Relaxed structures: Ni2CuSn

The Cu and Sn atoms of Ni2CuSn were arranged in different patterns on the sites that they share. All patterns used one cell of 16 atoms with 8 of these sites, and the atoms and the lattice relaxed.

Ni2CuSn (P4/mmm), P4/mmm order with 33% unlike pairs, relaxed in PBE (VASP):
{"group": "P4/mmm", "cell": {"a": 3.179, "c": 5.397}, "sites": [["Cu", "1a", 0, 0, 0], ["Ni", "2h", 0.5, 0.5, 0.2371], ["Sn", "1b", 0, 0, 0.5]]}
